Computed properties of Ba2AuAs (R-3m)

This crystal was derived from Ba2AuP (R-3m) by replacing P by As.

How was it computed?
We optimised the atoms and lattice with plane-wave r2SCAN in VASP, keeping the symmetry. We then ran the hybrid HSE06 (VASP) on the result.

Computing times, on virtual CPUs of a shared Intel Xeon server
Method | k-points | One run
r2SCAN (VASP) | 8×8×8 | not given
r2SCAN+D3(BJ) (GPAW) | 8×8×8 | 13 min on 2 CPUs
HSE06 (VASP) | 4×4×4 | not given
DD-RSH-CAM (VASP) | 4×4×4 | not given
One run is the wall time to compute the 4-atom cell from scratch, at fixed geometry with those k-points, plus any analysis of its bands, orbitals and charges, which differs between methods. One run of DD-RSH-CAM (VASP) leaves out the run for its permittivity.

A mobility here is the drift mobility that phonons alone allow, with no impurities, defects or alloy disorder; a Hall mobility can be 0.6 to 2 times that. It is from the Boltzmann equation at the r2SCAN geometry, with bands fitted to a separate HSE06 run and spin–orbit coupling added. The phonons and couplings are PBEsol's, as the program for them takes no meta-GGA. The phonons are adjusted to match the speeds of sound and zone-centre vibrations of r2SCAN (VASP), and PBEsol's permittivity is lowered by a rule tuned to measured ones. In tests with r2SCAN the mobility was 0.7 to 1.2 times the highest measured one for the purest crystals (Si, Ge, GaAs and InP). Across 33 crystals this ratio was typically 1.3, as it was with PBEsol, and between 0.8 and 5 in four cases out of five. A change of under about 10% can be numerical.

Where are the atoms?
The crystal is trigonal (R-3m). Its primitive cell in POSCAR format:
Ba2AuAs
1.0
2.4072 4.1695 0
-2.4072 4.1695 0
0 -2.7797 7.556
As Ba Au
1 2 1
Direct
0.5 0.5 0.5
0.242 0.242 0.7261
0.758 0.758 0.2739
0 0 0

What does the calculation predict?
Method | Band gap (eV) | Formation energy (eV/atom) | Volume per atom (Å³) | Electron mobility at 300 K (mean over directions), in cm²/(V s)
r2SCAN | 0.81 | −1.106 | 37.92 | 141
HSE06 | 1.11 | n/a | n/a | n/a

In r2SCAN the gap is direct; the valence edge is mainly As p. Local-orbital PBEsol+D3 in the program SIESTA has no result, as its cell changes shape by over a third as it relaxes.

What is known of its stability?
At 0 K, r2SCAN finds no imaginary vibration at the zone centre.